Orthorhombic Hf5TiCo4Li6 from first principles

Hf5TiCo4Li6 was built from Hf3Co2Cu3 (P-62m) by replacing Cu by Li, then replacing 16.7% of the Hf by Ti in an ordered pattern.

Method
r2SCAN: meta-GGA DFT (VASP), gave the structure
PBEsol: plane-wave DFT (VASP), relaxed for itself
MACE-MPA-0: machine-learned potential, relaxed for itself

Computing times, on virtual CPUs of a shared Intel Xeon server
Method | k-points | One run
r2SCAN (VASP) | 5×5×5 | not given
r2SCAN (GPAW) | 5×5×5 | 16 min on 8 CPUs
PBEsol (VASP) | 5×5×5 | not given
OFR2 (VASP) | 5×5×5 | not given
MACE-MPA-0 | n/a | under 1 s on 1 CPU
One run is the wall time to compute the 16-atom cell from scratch, at fixed geometry with those k-points, plus any analysis of its bands, orbitals and charges, which differs between methods.

The properties listed below are for a state with no moment on Co. The density of states is a broadened average over interpolated bands, and can be 20% or more from the value at the Fermi level itself. The k-mesh alone can make changes of about 3% in the density of states, so its trend here is hardly resolved.

Structure
Orthorhombic, Amm2 (No. 38), with a = 6.144 Å, b = 12.128 Å, c = 7.020 Å
Co 8f (0.245, 0.3376, 0.000)
Li 4c (0.246, 0, 0.784), 8f (0.245, 0.1037, 0.107)
Ti 2a (0, 0, 0.448)
Hf 2b (1/2, 0, 0.442), 4d (0, 0.2774, 0.279), 4e (1/2, 0.2763, 0.278)

Properties
Method | Formation energy (eV/atom) | Volume per atom (Å³) | Bulk modulus (GPa) | Density of states within 0.4 eV of E_F (states/eV per atom)
r2SCAN | 0.020 | 16.35 | n/a | 0.69
PBEsol | −0.041 | 15.96 | n/a | 0.75
MACE-MPA-0 | −0.029 | 16.64 | 76 | n/a

It has no band gap in r2SCAN, and the states at the Fermi level are mainly Co d and Hf d.

Stability
At 0 K, MACE-MPA-0 finds no imaginary vibration at the zone centre. Its r2SCAN energy of mixing from Hf3Co2Li3 and Ti3Co2Li3 in the P-62m structure is +6 meV/atom.